Relaxed structures: Mg4Pd3Au

One point defect at a time was put into Mg4Pd3Au: Mg vacancy (14-fold site); Pd vacancy (site 2 of 2); Pd-on-Au antisite. The perfect cell has 32 atoms. Its lattice was held, and the atoms relaxed.

A neutral Mg vacancy (14-fold site) in Mg4Pd3Au (R-3m), 32-atom cell, relaxed in r2SCAN:
{"group": "R3m", "cell": {"a": 9.002, "c": 22.074}, "sites": [["Au", "3a", 0, 0, 0.9967], ["Au", "9b", 0.0015, 0.5007, 0.0003], ["Mg", "3a", 0, 0, 0.1261], ["Mg", "3a", 0, 0, 0.3769], ["Mg", "3a", 0, 0, 0.6235], ["Mg", "9b", 0.003, 0.5015, 0.6222], ["Mg", "9b", 0.1667, 0.3334, 0.2069], ["Mg", "9b", 0.167, 0.3341, 0.7099], ["Mg", "9b", 0.1693, 0.3385, 0.4612], ["Pd", "3a", 0, 0, 0.2505], ["Pd", "3a", 0, 0, 0.4997], ["Pd", "3a", 0, 0, 0.7512], ["Pd", "9b", 0.0007, 0.5003, 0.4998], ["Pd", "9b", 0.1677, 0.3354, 0.5833], ["Pd", "9b", 0.168, 0.336, 0.0838]]}

A neutral Mg vacancy (14-fold site) in Mg4Pd3Au (R-3m), 32-atom cell, relaxed in PBEsol:
{"group": "R3m", "cell": {"a": 8.968, "c": 21.988}, "sites": [["Au", "3a", 0, 0, 0.996], ["Au", "9b", 0.0014, 0.5007, 0.0003], ["Mg", "3a", 0, 0, 0.1259], ["Mg", "3a", 0, 0, 0.3769], ["Mg", "3a", 0, 0, 0.6235], ["Mg", "9b", 0.0027, 0.5014, 0.6221], ["Mg", "9b", 0.1667, 0.3335, 0.2069], ["Mg", "9b", 0.1672, 0.3344, 0.71], ["Mg", "9b", 0.1694, 0.3387, 0.4613], ["Pd", "3a", 0, 0, 0.2505], ["Pd", "3a", 0, 0, 0.4997], ["Pd", "3a", 0, 0, 0.7514], ["Pd", "9b", 0.0013, 0.5006, 0.4999], ["Pd", "9b", 0.168, 0.3359, 0.5834], ["Pd", "9b", 0.168, 0.3361, 0.0836]]}

A neutral Pd vacancy (site 2 of 2) in Mg4Pd3Au (R-3m), 32-atom cell, relaxed in r2SCAN:
{"group": "R3m", "cell": {"a": 9.002, "c": 22.074}, "sites": [["Au", "3a", 0, 0, 0.5], ["Au", "9b", 0.0022, 0.5011, 0.4993], ["Mg", "3a", 0, 0, 0.124], ["Mg", "3a", 0, 0, 0.3712], ["Mg", "3a", 0, 0, 0.6261], ["Mg", "3a", 0, 0, 0.8771], ["Mg", "9b", 0.0015, 0.5007, 0.1236], ["Mg", "9b", 0.0048, 0.5024, 0.8772], ["Mg", "9b", 0.1672, 0.3344, 0.7067], ["Mg", "9b", 0.1681, 0.3361, 0.9594], ["Pd", "3a", 0, 0, 0.7506], ["Pd", "3a", 0, 0, 0.9999], ["Pd", "9b", 0.0006, 0.5003, 0.2504], ["Pd", "9b", 0.167, 0.334, 0.0826], ["Pd", "9b", 0.1692, 0.3383, 0.3345]]}

A neutral Pd vacancy (site 2 of 2) in Mg4Pd3Au (R-3m), 32-atom cell, relaxed in PBEsol:
{"group": "R3m", "cell": {"a": 8.968, "c": 21.988}, "sites": [["Au", "3a", 0, 0, 0.5], ["Au", "9b", 0.0033, 0.5016, 0.499], ["Mg", "3a", 0, 0, 0.1242], ["Mg", "3a", 0, 0, 0.3709], ["Mg", "3a", 0, 0, 0.6261], ["Mg", "3a", 0, 0, 0.8773], ["Mg", "9b", 0.0018, 0.5009, 0.1236], ["Mg", "9b", 0.0058, 0.5029, 0.8773], ["Mg", "9b", 0.1673, 0.3346, 0.7066], ["Mg", "9b", 0.1683, 0.3366, 0.9594], ["Pd", "3a", 0, 0, 0.7506], ["Pd", "3a", 0, 0, 0.9999], ["Pd", "9b", 0.0008, 0.5004, 0.2502], ["Pd", "9b", 0.167, 0.3339, 0.0828], ["Pd", "9b", 0.1695, 0.3389, 0.3346]]}

A neutral Pd-on-Au antisite in Mg4Pd3Au (R-3m), 32-atom cell, relaxed in r2SCAN:
{"group": "R-3m", "cell": {"a": 9.002, "c": 22.074}, "sites": [["Au", "9e", 0, 0.5, 0], ["Mg", "6c", 0, 0, 0.1253], ["Mg", "6c", 0, 0, 0.3766], ["Mg", "18h", 0.0007, 0.5004, 0.8735], ["Mg", "18h", 0.0039, 0.5019, 0.6238], ["Pd", "3a", 0, 0, 0], ["Pd", "3b", 0, 0, 0.5], ["Pd", "6c", 0, 0, 0.2498], ["Pd", "9d", 0, 0.5, 0.5], ["Pd", "18h", 0.0004, 0.5002, 0.7502]]}

A neutral Pd-on-Au antisite in Mg4Pd3Au (R-3m), 32-atom cell, relaxed in PBEsol:
{"group": "R-3m", "cell": {"a": 8.968, "c": 21.988}, "sites": [["Au", "9e", 0, 0.5, 0], ["Mg", "6c", 0, 0, 0.1253], ["Mg", "6c", 0, 0, 0.3766], ["Mg", "18h", 0.0007, 0.5004, 0.8735], ["Mg", "18h", 0.0039, 0.5019, 0.6238], ["Pd", "3a", 0, 0, 0], ["Pd", "3b", 0, 0, 0.5], ["Pd", "6c", 0, 0, 0.25], ["Pd", "9d", 0, 0.5, 0.5], ["Pd", "18h", 0.0002, 0.5001, 0.7501]]}
